Relaxed structures: KBiS2

In KBiS2, every Bi atom was replaced by Sc or Y. Each began in the structure of KBiS2, and the atoms and the lattice relaxed within its symmetry.

KBiS2 (P-3m1), relaxed in rMS-RPBEl (VASP):
{"group": "P-3m1", "cell": {"a": 4.142, "c": 7.752}, "sites": [["Bi", "1b", 0, 0, 0.5], ["K", "1a", 0, 0, 0], ["S", "2d", "1/3", "2/3", 0.2946]]}

KScS2 (P-3m1), relaxed in HSE06 (VASP):
{"group": "P-3m1", "cell": {"a": 3.803, "c": 7.442}, "sites": [["K", "1a", 0, 0, 0], ["S", "2d", "1/3", "2/3", 0.3095], ["Sc", "1b", 0, 0, 0.5]]}

KScS2 (P-3m1), relaxed in LDA (GPAW):
{"group": "P-3m1", "cell": {"a": 3.711, "c": 7.251}, "sites": [["K", "1a", 0, 0, 0], ["S", "2d", "1/3", "2/3", 0.3059], ["Sc", "1b", 0, 0, 0.5]]}

KScS2 (P-3m1), relaxed in rMS-RPBEl (VASP):
{"group": "P-3m1", "cell": {"a": 3.856, "c": 7.569}, "sites": [["K", "1a", 0, 0, 0], ["S", "2d", "1/3", "2/3", 0.3115], ["Sc", "1b", 0, 0, 0.5]]}

KYS2 (P-3m1), relaxed in rMS-RPBEl (VASP):
{"group": "P-3m1", "cell": {"a": 4.053, "c": 7.714}, "sites": [["K", "1a", 0, 0, 0], ["S", "2d", "1/3", "2/3", 0.3037], ["Y", "1b", 0, 0, 0.5]]}

KYS2 (P-3m1), held on the lattice of KBiS2, relaxed in rMS-RPBEl (VASP):
{"group": "P-3m1", "cell": {"a": 4.142, "c": 7.752}, "sites": [["K", "1a", 0, 0, 0], ["S", "2d", "1/3", "2/3", 0.3075], ["Y", "1b", 0, 0, 0.5]]}
